TaInF5 (Immm)

This crystal was derived from TaGaF5 (Immm; itself made from VAlF5 by substitution) by replacing Ga by In.

Structure relaxed by PBE+D3(BJ) in our DFT code. Also run on that structure: r2SCAN (our DFT code).

Computing times, on virtual CPUs of a shared Intel Xeon (Granite Rapids) server
Method | k-points | One run
PBE+D3(BJ) (our DFT code) | 11×11×11 | 3.6 min on 1 CPU
r2SCAN (our DFT code) | 11×11×11 | 2.4 min on 2 CPUs
One run is the wall time to compute the 7-atom cell from scratch, at fixed geometry with those k-points, plus any analysis of its bands, orbitals and charges, which differs between methods.

A machine-learned potential finds that this structure, once disturbed, distorts and gains at least 396 meV per atom. The density of states is a broadened average over interpolated bands, and can be 20% or more from the value at the Fermi level itself.

Formation energy (eV/atom): PBE+D3(BJ) gives −2.095
Volume per atom (Å³): PBE+D3(BJ) gives 20.15
Density of states at E_F (states/eV per atom): PBE+D3(BJ) gives 0.56, r2SCAN gives 0.46

It has no band gap in PBE+D3(BJ), and the states at the Fermi level are mainly Ta d. Local-orbital LDA in the program SIESTA disagrees on the volume per atom, giving 18.00 Å³.

At 0 K, PBE+D3(BJ) finds a vibration that is very soft or unstable.

The crystal is orthorhombic (Immm). Its primitive cell in JSON:
{"lattice_angstrom": [[-2.0036, 3.7738, 4.6642], [2.0036, -3.7738, 4.6642], [2.0036, 3.7738, -4.6642]], "species": ["F", "F", "F", "F", "F", "In", "Ta"], "fractional": [[0.8513, 0.5, 0.3513], [0.1487, 0.5, 0.6487], [0.203, 0.203, 0.0], [0.797, 0.797, 0.0], [0.5, 0.0, 0.5], [0.5, 0.5, 0.0], [0.0, 0.0, 0.0]]}